Crystal record: BaSrHfTiO6 (P4/nmm)

BaSrHfTiO6 was built from Ba2HfTiO6 (R3m; itself made from BaTiO3 by substitution) by replacing 50% of the Ba by Sr in an ordered pattern, then rearranging the Ti and Hf atoms into a pattern of space group P4/nmm.

Structure relaxed by PBE in the program VASP. Also run on that structure: the hybrid HSE06 (VASP) and LAK (VASP). Relaxed separately: the machine-learned potential SevenNet-l3i5.

Computing times, on virtual CPUs of a shared server
Method | k-points | One run
PBE (VASP) | 4×4×3 | 2.7 min on 4 CPUs
LAK (VASP) | 4×4×3 | 14 min on 2 CPUs
HSE06 (VASP) | 2×2×2 | 12 min on 8 CPUs
SevenNet-l3i5 | n/a | 1.3 s on 1 CPU
One run is the wall time to compute the 20-atom cell from scratch, at fixed geometry with those k-points, plus any analysis of its bands, orbitals and charges, which differs between methods.

A machine-learned potential finds that this structure, once disturbed, distorts and gains at least 14 meV per atom.

The crystal is tetragonal, P4/nmm (No. 129, origin choice 1), with a = 5.796 Å, c = 8.127 Å. Its sites are O 4d (1/4, 1/4, 0), 4e (1/4, 1/4, 1/2), 4f (0, 0, 0.240); Ti 2a (0, 0, 0); Hf 2b (0, 0, 1/2); Sr 2c (1/2, 0, 0.234); Ba 2c (0, 1/2, 0.243). Hf has 6 O at 2.05 to 2.11 Å; Ti has 6 O at 1.95 to 2.05 Å.

Band gap (eV): PBE gives 1.76, HSE06 gives 3.15, LAK gives 2.25
Formation energy (eV/atom): PBE gives −3.233, SevenNet-l3i5 gives −3.227
Volume per atom (Å³): PBE gives 13.65, SevenNet-l3i5 gives 13.67
Bulk modulus (GPa): SevenNet-l3i5 gives 162

In PBE the gap is direct in this ordered cell; the valence edge is mainly O p; the conduction edge is mainly Ti d.

At 0 K, SevenNet-l3i5 finds it unstable, with imaginary vibration at the zone centre (down to 251i cm⁻¹). In PBE another ordering, of space group F-43m, lies 9 meV/atom lower.